Relaxed structures from a DFT study of Sb on Se's site in MoSe2 (P63/mmc)

They can include metastable forms and reference structures, such as a clean host or a free molecule. Learned potentials proposed many of the starting structures, and made any amorphous part.

A periodic cell (Mo18SbSe35, net moment 1 μB), relaxed in DD-RSH-CAM:
54
Lattice="9.916 0 0 4.958 8.5875 0 0 0 13.0926" pbc="T T T"
Se 1.656 0.949 1.647
Se 4.962 0.948 1.646
Se 8.269 0.949 1.648
Se 3.31 3.81 1.647
Se 6.615 3.808 1.645
Se 9.921 3.81 1.645
Se 4.962 6.673 1.645
Se 8.267 6.673 1.645
Se 11.573 6.673 1.646
Mo 3.307 1.899 3.286
Mo 6.609 1.899 3.286
Mo 9.916 1.9 3.288
Mo 4.959 4.761 3.284
Mo 8.263 4.761 3.283
Mo 11.569 4.762 3.285
Mo 6.61 7.623 3.283
Mo 9.915 7.625 3.285
Mo 13.221 7.623 3.285
Se 1.655 0.95 4.92
Se 4.962 0.949 4.92
Se 8.269 0.951 4.921
Se 3.312 3.814 4.918
Se 6.614 3.813 4.918
Se 9.919 3.812 4.918
Se 4.963 6.673 4.918
Se 8.267 6.675 4.918
Se 11.572 6.676 4.919
Sb 9.912 1.898 7.907
Se 3.3 1.896 8.181
Se 6.595 1.895 8.178
Se 4.947 4.756 8.186
Se 8.246 4.762 8.194
Se 11.563 4.76 8.185
Se 6.601 7.612 8.193
Se 9.905 7.62 8.203
Se 13.209 7.615 8.18
Mo 1.676 0.934 9.82
Mo 8.248 0.94 9.81
Mo 4.956 0.954 9.825
Mo 3.304 3.808 9.814
Mo 6.598 3.803 9.813
Mo 9.914 3.843 9.823
Mo 4.947 6.667 9.813
Mo 8.257 6.67 9.83
Mo 11.571 6.671 9.826
Se 9.912 1.9 11.407
Se 4.946 4.757 11.449
Se 3.302 1.903 11.461
Se 6.605 1.903 11.456
Se 8.241 4.757 11.459
Se 11.572 4.762 11.46
Se 6.593 7.613 11.457
Se 9.909 7.623 11.458
Se 13.22 7.623 11.455

A periodic cell (Mo18SbSe35, charge -1), relaxed in DD-RSH-CAM:
54
Lattice="9.916 0 0 4.958 8.5875 0 0 0 13.0926" pbc="T T T"
Se 1.651 0.955 1.632
Se 4.959 0.951 1.629
Se 8.268 0.955 1.633
Se 3.307 3.814 1.629
Se 6.613 3.813 1.627
Se 9.919 3.81 1.632
Se 4.959 6.678 1.628
Se 8.265 6.676 1.628
Se 11.57 6.677 1.628
Mo 3.305 1.902 3.267
Mo 6.607 1.903 3.266
Mo 9.914 1.902 3.278
Mo 4.957 4.766 3.264
Mo 8.261 4.764 3.265
Mo 11.568 4.765 3.267
Mo 6.609 7.626 3.265
Mo 9.914 7.627 3.268
Mo 13.219 7.625 3.265
Se 1.659 0.948 4.91
Se 8.259 0.948 4.91
Se 4.96 0.95 4.907
Se 3.311 3.816 4.906
Se 6.61 3.815 4.905
Se 9.918 3.818 4.908
Se 4.96 6.674 4.905
Se 8.266 6.676 4.905
Se 11.571 6.677 4.907
Sb 9.923 1.907 7.911
Se 3.304 1.904 8.19
Se 6.612 1.906 8.189
Se 4.957 4.767 8.188
Se 8.258 4.771 8.2
Se 11.568 4.769 8.192
Se 6.611 7.622 8.199
Se 9.915 7.629 8.209
Se 13.222 7.628 8.191
Mo 1.678 0.941 9.836
Mo 8.254 0.947 9.834
Mo 4.965 0.961 9.837
Mo 3.315 3.819 9.825
Mo 6.605 3.82 9.827
Mo 9.92 3.844 9.837
Mo 4.96 6.669 9.827
Mo 8.264 6.678 9.844
Mo 11.579 6.679 9.838
Se 9.919 1.907 11.426
Se 3.311 1.912 11.468
Se 6.609 1.913 11.47
Se 4.954 4.764 11.467
Se 8.25 4.763 11.47
Se 11.581 4.768 11.468
Se 6.6 7.619 11.47
Se 9.919 7.631 11.469
Se 13.229 7.624 11.47

A periodic cell (Mo18SbSe35, charge +1, net moment 2 μB), relaxed in DD-RSH-CAM:
54
Lattice="9.916 0 0 4.958 8.5875 0 0 0 13.0926" pbc="T T T"
Se 4.96 0.95 1.637
Se 1.655 0.952 1.636
Se 8.267 0.952 1.637
Se 3.307 3.814 1.636
Se 6.616 3.813 1.634
Se 9.919 3.811 1.636
Se 4.961 6.676 1.634
Se 8.267 6.676 1.635
Se 11.572 6.676 1.636
Mo 3.304 1.903 3.271
Mo 6.606 1.903 3.269
Mo 9.914 1.901 3.274
Mo 4.957 4.764 3.268
Mo 8.26 4.765 3.269
Mo 11.568 4.765 3.271
Mo 6.608 7.624 3.268
Mo 9.914 7.626 3.272
Mo 13.219 7.625 3.27
Se 1.656 0.95 4.9
Se 4.96 0.953 4.905
Se 8.262 0.952 4.901
Se 3.311 3.818 4.904
Se 6.611 3.817 4.904
Se 9.917 3.817 4.9
Se 4.961 6.676 4.903
Se 8.265 6.678 4.905
Se 11.571 6.679 4.906
Sb 9.906 1.896 7.861
Se 3.306 1.911 8.19
Se 6.598 1.898 8.176
Se 4.957 4.766 8.201
Se 8.271 4.756 8.203
Se 11.574 4.761 8.188
Se 6.606 7.641 8.203
Se 9.909 7.622 8.205
Se 13.211 7.627 8.18
Mo 4.964 0.956 9.833
Mo 8.256 0.959 9.819
Mo 3.296 3.817 9.831
Mo 6.617 3.798 9.822
Mo 4.944 6.688 9.822
Mo 8.258 6.677 9.839
Mo 11.58 6.678 9.834
Mo 1.687 0.978 9.853
Mo 9.952 3.816 9.851
Se 9.914 1.901 11.445
Se 4.962 4.769 11.449
Se 3.323 1.912 11.483
Se 6.606 1.906 11.47
Se 8.263 4.76 11.467
Se 11.578 4.776 11.482
Se 6.601 7.634 11.471
Se 9.913 7.625 11.461
Se 13.222 7.633 11.466
